Relaxed structures: BiSb3Se6

Shear strain was applied to BiSb3Se6 between [1-100] and [0001]. The strain is the decrease of the right angle between them, in hundredths of a radian. Only the atoms relaxed in the strained cells.

BiSb3Se6 (R3m), relaxed in r2SCAN+D3(BJ) (VASP):
{"group": "R3m", "cell": {"a": 4.051, "c": 57.971}, "sites": [["Bi", "3a", 0, 0, 0.1992], ["Sb", "3a", 0, 0, 0.3016], ["Sb", "3a", 0, 0, 0.6991], ["Sb", "3a", 0, 0, 0.7998], ["Se", "3a", 0, 0, 0.0004], ["Se", "3a", 0, 0, 0.1069], ["Se", "3a", 0, 0, 0.3922], ["Se", "3a", 0, 0, 0.4986], ["Se", "3a", 0, 0, 0.6086], ["Se", "3a", 0, 0, 0.8936]]}

BiSb3Se6 (R3m), relaxed in PBE+D3 (CP2K):
{"group": "R3m", "cell": {"a": 4.106, "c": 56.986}, "sites": [["Bi", "3a", 0, 0, 0.1998], ["Sb", "3a", 0, 0, 0.301], ["Sb", "3a", 0, 0, 0.6997], ["Sb", "3a", 0, 0, 0.7993], ["Se", "3a", 0, 0, 0.0004], ["Se", "3a", 0, 0, 0.1056], ["Se", "3a", 0, 0, 0.3935], ["Se", "3a", 0, 0, 0.4988], ["Se", "3a", 0, 0, 0.6072], ["Se", "3a", 0, 0, 0.8948]]}

BiSb3Se6 (R3m), +0.75% shear strain between [1-100] and [0001], relaxed in PBE+D3(BJ) (VASP):
{"group": "Cm", "cell": {"a": 7.022, "b": 4.054, "c": 18.889, "beta": 96.69}, "sites": [["Bi", "2a", 0.3011, 0.5, 0.3999], ["Sb", "2a", 0.1977, 0.5, 0.0973], ["Sb", "2a", 0.1997, 0, 0.6029], ["Sb", "2a", 0.3015, 0, 0.9005], ["Se", "2a", 0.0016, 0.5, 0.5045], ["Se", "2a", 0.1069, 0, 0.313], ["Se", "2a", 0.1084, 0.5, 0.8179], ["Se", "2a", 0.3907, 0, 0.1799], ["Se", "2a", 0.3927, 0.5, 0.6852], ["Se", "2a", 0.4996, 0.5, 0.9988]]}

BiSb3Se6 (R3m), +0.75% shear strain between [1-100] and [0001], relaxed in r2SCAN+D3(BJ) (VASP):
{"group": "Cm", "cell": {"a": 7.017, "b": 4.051, "c": 19.45, "beta": 96.48}, "sites": [["Bi", "2a", 0.3024, 0.5, 0.4025], ["Sb", "2a", 0.1967, 0.5, 0.095], ["Sb", "2a", 0.1985, 0, 0.6005], ["Sb", "2a", 0.3025, 0, 0.9027], ["Se", "2a", 0.0015, 0.5, 0.5041], ["Se", "2a", 0.1095, 0, 0.3194], ["Se", "2a", 0.1106, 0.5, 0.8234], ["Se", "2a", 0.3885, 0, 0.1742], ["Se", "2a", 0.3903, 0.5, 0.6794], ["Se", "2a", 0.4995, 0.5, 0.9987]]}

BiSb3Se6 (R3m), +0.75% shear strain between [1-100] and [0001], relaxed in PBE+D3 (CP2K):
{"group": "Cm", "cell": {"a": 7.112, "b": 4.106, "c": 19.132, "beta": 96.69}, "sites": [["Bi", "2a", 0.3018, 0.5, 0.4008], ["Sb", "2a", 0.1974, 0.5, 0.097], ["Sb", "2a", 0.1991, 0, 0.602], ["Sb", "2a", 0.3018, 0, 0.901], ["Se", "2a", 0.0013, 0.5, 0.5038], ["Se", "2a", 0.1082, 0, 0.3156], ["Se", "2a", 0.1093, 0.5, 0.8195], ["Se", "2a", 0.3899, 0, 0.1784], ["Se", "2a", 0.3916, 0.5, 0.6831], ["Se", "2a", 0.4996, 0.5, 0.9988]]}

BiSb3Se6 (R3m), +1.5% shear strain between [1-100] and [0001], relaxed in PBE+D3(BJ) (VASP):
{"group": "Cm", "cell": {"a": 7.023, "b": 4.054, "c": 18.872, "beta": 96.27}, "sites": [["Bi", "2a", 0.3023, 0.5, 0.3999], ["Sb", "2a", 0.1964, 0.5, 0.0973], ["Sb", "2a", 0.1985, 0, 0.6029], ["Sb", "2a", 0.3026, 0, 0.9005], ["Se", "2a", 0.0017, 0.5, 0.5045], ["Se", "2a", 0.1094, 0, 0.3131], ["Se", "2a", 0.1107, 0.5, 0.8179], ["Se", "2a", 0.3883, 0, 0.1798], ["Se", "2a", 0.3904, 0.5, 0.6852], ["Se", "2a", 0.4995, 0.5, 0.9988]]}

BiSb3Se6 (R3m), +1.5% shear strain between [1-100] and [0001], relaxed in r2SCAN+D3(BJ) (VASP):
{"group": "Cm", "cell": {"a": 7.018, "b": 4.051, "c": 19.432, "beta": 96.05}, "sites": [["Bi", "2a", 0.3041, 0.5, 0.4026], ["Sb", "2a", 0.1949, 0.5, 0.095], ["Sb", "2a", 0.1971, 0, 0.6005], ["Sb", "2a", 0.3039, 0, 0.9027], ["Se", "2a", 0.0017, 0.5, 0.5042], ["Se", "2a", 0.1127, 0, 0.3194], ["Se", "2a", 0.1133, 0.5, 0.8234], ["Se", "2a", 0.3854, 0, 0.1742], ["Se", "2a", 0.3877, 0.5, 0.6794], ["Se", "2a", 0.4993, 0.5, 0.9987]]}

BiSb3Se6 (R3m), +1.5% shear strain between [1-100] and [0001], relaxed in PBE+D3 (CP2K):
{"group": "Cm", "cell": {"a": 7.112, "b": 4.106, "c": 19.115, "beta": 96.26}, "sites": [["Bi", "2a", 0.3032, 0.5, 0.4008], ["Sb", "2a", 0.1959, 0.5, 0.097], ["Sb", "2a", 0.1976, 0, 0.602], ["Sb", "2a", 0.3033, 0, 0.901], ["Se", "2a", 0.0014, 0.5, 0.5038], ["Se", "2a", 0.1111, 0, 0.3157], ["Se", "2a", 0.1119, 0.5, 0.8195], ["Se", "2a", 0.3871, 0, 0.1783], ["Se", "2a", 0.3889, 0.5, 0.6831], ["Se", "2a", 0.4995, 0.5, 0.9988]]}

BiSb3Se6 (R3m), +2.25% shear strain between [1-100] and [0001], relaxed in PBE+D3(BJ) (VASP):
{"group": "Cm", "cell": {"a": 7.023, "b": 4.054, "c": 18.855, "beta": 95.84}, "sites": [["Bi", "2a", 0.3035, 0.5, 0.4], ["Sb", "2a", 0.1951, 0.5, 0.0972], ["Sb", "2a", 0.1974, 0, 0.6029], ["Sb", "2a", 0.3038, 0, 0.9006], ["Se", "2a", 0.0018, 0.5, 0.5045], ["Se", "2a", 0.112, 0, 0.3132], ["Se", "2a", 0.113, 0.5, 0.818], ["Se", "2a", 0.3858, 0, 0.1798], ["Se", "2a", 0.3881, 0.5, 0.6852], ["Se", "2a", 0.4994, 0.5, 0.9988]]}

BiSb3Se6 (R3m), +2.25% shear strain between [1-100] and [0001], relaxed in r2SCAN+D3(BJ) (VASP):
{"group": "Cm", "cell": {"a": 7.018, "b": 4.051, "c": 19.416, "beta": 95.63}, "sites": [["Bi", "2a", 0.3057, 0.5, 0.4026], ["Sb", "2a", 0.1932, 0.5, 0.0949], ["Sb", "2a", 0.1957, 0, 0.6005], ["Sb", "2a", 0.3052, 0, 0.9027], ["Se", "2a", 0.0019, 0.5, 0.5042], ["Se", "2a", 0.1158, 0, 0.3195], ["Se", "2a", 0.1159, 0.5, 0.8234], ["Se", "2a", 0.3824, 0, 0.1741], ["Se", "2a", 0.3851, 0.5, 0.6794], ["Se", "2a", 0.4991, 0.5, 0.9987]]}

BiSb3Se6 (R3m), +2.25% shear strain between [1-100] and [0001], relaxed in PBE+D3 (CP2K):
{"group": "Cm", "cell": {"a": 7.112, "b": 4.106, "c": 19.098, "beta": 95.84}, "sites": [["Bi", "2a", 0.3048, 0.5, 0.4009], ["Sb", "2a", 0.1943, 0.5, 0.0969], ["Sb", "2a", 0.1962, 0, 0.602], ["Sb", "2a", 0.3046, 0, 0.901], ["Se", "2a", 0.0015, 0.5, 0.5038], ["Se", "2a", 0.114, 0, 0.3158], ["Se", "2a", 0.1145, 0.5, 0.8195], ["Se", "2a", 0.3843, 0, 0.1782], ["Se", "2a", 0.3863, 0.5, 0.6831], ["Se", "2a", 0.4994, 0.5, 0.9988]]}
